Relaxed structures: NiCu7Zn4

In NiCu7Zn4, one Cu atom in 14 (next to 7 Cu, 2 Ni and 3 Zn) was replaced by Fe, Pt or Au. All runs used one cell of 24 atoms, in which the atoms and the lattice relaxed.

NiCu7Zn4 (P-1), relaxed in r2SCAN:
{"group": "P-1", "cell": {"a": 4.474, "b": 5.12, "c": 6.776, "alpha": 78.13, "beta": 71.56, "gamma": 89.55}, "sites": [["Cu", "1c", 0, 0.5, 0], ["Cu", "2i", 0.1685, 0.4173, 0.3325], ["Cu", "2i", 0.3281, 0.8319, 0.669], ["Cu", "2i", 0.4984, 0.7479, 0.9976], ["Ni", "1a", 0, 0, 0], ["Zn", "2i", 0.1715, 0.9238, 0.3237], ["Zn", "2i", 0.3273, 0.3323, 0.6741]]}

NiCu7Zn4 (P-1), relaxed in PBEsol:
{"group": "P-1", "cell": {"a": 4.458, "b": 5.101, "c": 6.748, "alpha": 78.22, "beta": 71.56, "gamma": 89.59}, "sites": [["Cu", "1c", 0, 0.5, 0], ["Cu", "2i", 0.1683, 0.4173, 0.3325], ["Cu", "2i", 0.3283, 0.8319, 0.6689], ["Cu", "2i", 0.4985, 0.7478, 0.9976], ["Ni", "1a", 0, 0, 0], ["Zn", "2i", 0.1717, 0.9236, 0.324], ["Zn", "2i", 0.3274, 0.3324, 0.6738]]}

Fe substituting for Cu (next to 7 Cu, 2 Ni and 3 Zn) in NiCu7Zn4 (P-1), 1 in 14, spin-polarized, relaxed in r2SCAN:
24
Lattice="-4.4988 5.0652 -0.0606 -4.4542 -5.1604 0.1408 2.4443 -1.2168 6.3137" pbc="T T T"
Ni -4.407 -0.008 0.044
Cu -4.481 2.526 -0.004
Cu -6.716 -1.364 0.096
Cu -2.239 -1.33 0.065
Cu -3.696 3.804 2.026
Zn -5.9 -0.084 2.078
Zn -1.429 -0.048 2.086
Zn -3.681 1.262 2.108
Zn -3.665 -3.854 2.152
Cu -5.9 -2.613 2.209
Cu -1.429 -2.581 2.159
Cu -3.676 -1.308 2.156
Cu -5.093 1.238 4.237
Cu -0.617 1.297 4.191
Zn -2.852 2.55 4.241
Cu -2.816 -5.109 4.316
Zn -2.835 -2.564 4.336
Zn -5.088 -1.288 4.341
Zn -0.608 -1.263 4.25
Cu -2.832 -0.003 4.268
Ni 2.392 -1.178 6.309
Cu -4.263 -0.009 6.331
Fe 0.225 0.025 6.289
Cu -2.02 -3.795 6.403

Fe substituting for Cu (next to 7 Cu, 2 Ni and 3 Zn) in NiCu7Zn4 (P-1), 1 in 14, spin-polarized, relaxed in PBEsol:
24
Lattice="-4.4778 5.0549 -0.0427 -4.4272 -5.1439 0.143 2.4174 -1.2064 6.266" pbc="T T T"
Cu -4.459 2.518 0.01
Cu -6.679 -1.364 0.11
Cu -2.227 -1.318 0.064
Ni -4.391 -0.01 0.057
Cu -3.687 3.802 2.029
Zn -3.646 -3.839 2.148
Cu -1.424 -2.563 2.148
Zn -5.877 -0.075 2.086
Zn -1.432 -0.035 2.068
Zn -3.663 1.265 2.091
Cu -5.873 -2.606 2.196
Cu -3.662 -1.301 2.151
Zn -0.608 -1.243 4.232
Cu -2.829 0.005 4.244
Cu -5.072 1.246 4.218
Cu -0.618 1.296 4.181
Zn -2.846 2.548 4.216
Cu -2.811 -5.086 4.299
Zn -2.822 -2.547 4.309
Zn -5.068 -1.278 4.318
Ni 2.367 -1.169 6.257
Cu -4.256 0.004 6.303
Fe 0.208 0.03 6.25
Cu -2.022 -3.782 6.36

Pt substituting for Cu (next to 7 Cu, 2 Ni and 3 Zn) in NiCu7Zn4 (P-1), 1 in 14, relaxed in r2SCAN:
24
Lattice="-4.5206 5.0736 -0.0876 -4.5107 -5.2007 0.1655 2.4633 -1.2461 6.309" pbc="T T T"
Ni -4.536 -0.083 0.043
Cu -6.777 -1.351 0.106
Cu -2.273 -1.374 0.069
Cu -3.717 3.794 2.011
Zn -5.958 -0.097 2.098
Zn -1.428 -0.053 2.073
Zn -3.731 1.239 2.08
Zn -3.705 -3.896 2.173
Cu -1.45 -2.591 2.181
Cu -3.704 -1.336 2.158
Cu -5.937 -2.617 2.252
Cu -2.862 -0.037 4.241
Cu -5.117 1.213 4.21
Cu -0.62 1.298 4.159
Zn -2.868 2.53 4.208
Cu -2.825 -5.173 4.322
Zn -2.86 -2.619 4.334
Zn -5.12 -1.328 4.33
Zn -0.634 -1.285 4.259
Cu -4.3 -0.05 6.323
Pt 0.211 0.011 6.295
Cu -2.089 1.273 6.279
Cu -2.024 -3.869 6.41
Ni -6.544 -1.386 6.378

Pt substituting for Cu (next to 7 Cu, 2 Ni and 3 Zn) in NiCu7Zn4 (P-1), 1 in 14, relaxed in PBEsol:
24
Lattice="-4.509 5.0674 -0.0694 -4.4797 -5.1765 0.1575 2.4465 -1.2316 6.2797" pbc="T T T"
Ni -4.513 -0.072 0.048
Cu -2.258 -1.362 0.068
Cu -6.744 -1.335 0.11
Cu -3.709 3.794 2.018
Zn -5.935 -0.08 2.098
Zn -1.426 -0.046 2.069
Zn -3.717 1.247 2.082
Zn -3.683 -3.872 2.161
Cu -5.907 -2.594 2.241
Cu -1.44 -2.577 2.168
Cu -3.686 -1.32 2.151
Cu -0.626 1.305 4.147
Zn -0.632 -1.27 4.239
Cu -2.853 -0.021 4.23
Cu -5.101 1.229 4.203
Zn -2.865 2.538 4.201
Cu -2.809 -5.142 4.298
Zn -2.848 -2.596 4.314
Zn -5.097 -1.303 4.315
Cu -4.287 -0.025 6.305
Pt 0.203 0.028 6.27
Cu -2.087 1.288 6.262
Cu -2.015 -3.837 6.379
Ni -6.521 -1.351 6.359

Au substituting for Cu (next to 7 Cu, 2 Ni and 3 Zn) in NiCu7Zn4 (P-1), 1 in 14, relaxed in r2SCAN:
24
Lattice="-4.5366 5.0972 -0.0659 -4.5083 -5.208 0.1567 2.4602 -1.2352 6.3242" pbc="T T T"
Ni -4.561 -0.078 0.047
Cu -4.577 2.541 -0.007
Cu -2.271 -1.379 0.074
Cu -6.788 -1.321 0.109
Cu -3.728 3.812 2.04
Zn -5.966 -0.08 2.105
Zn -1.424 -0.065 2.095
Zn -3.751 1.25 2.122
Zn -3.708 -3.897 2.169
Cu -1.453 -2.602 2.175
Cu -3.711 -1.325 2.164
Cu -5.941 -2.597 2.267
Cu -5.141 1.238 4.247
Cu -0.643 1.323 4.153
Zn -2.884 2.56 4.243
Cu -2.813 -5.171 4.307
Zn -2.875 -2.612 4.344
Zn -0.65 -1.3 4.263
Cu -2.867 -0.018 4.263
Zn -5.129 -1.303 4.353
Cu -4.315 -0.017 6.348
Au 0.205 0.045 6.304
Cu -2.013 -3.845 6.424
Ni -6.538 -1.368 6.414

Au substituting for Cu (next to 7 Cu, 2 Ni and 3 Zn) in NiCu7Zn4 (P-1), 1 in 14, relaxed in PBEsol:
24
Lattice="-4.5212 5.0819 -0.0591 -4.4848 -5.185 0.1523 2.4485 -1.2262 6.2964" pbc="T T T"
Ni -4.539 -0.073 0.049
Cu -4.556 2.534 -0.003
Cu -4.453 -2.597 0.098
Cu -2.259 -1.37 0.073
Cu -6.758 -1.313 0.11
Cu -3.715 3.802 2.036
Zn -5.943 -0.073 2.1
Zn -1.42 -0.061 2.088
Zn -3.736 1.25 2.117
Zn -3.69 -3.878 2.16
Cu -1.445 -2.59 2.165
Cu -3.694 -1.315 2.156
Cu -5.915 -2.582 2.255
Cu -0.643 1.323 4.14
Zn -0.645 -1.289 4.243
Cu -2.856 -0.01 4.247
Cu -5.122 1.242 4.232
Zn -2.875 2.558 4.228
Cu -2.801 -5.145 4.286
Zn -2.862 -2.596 4.323
Zn -5.106 -1.29 4.333
Cu -4.299 -0.007 6.323
Au 0.202 0.051 6.278
Ni -6.514 -1.349 6.388
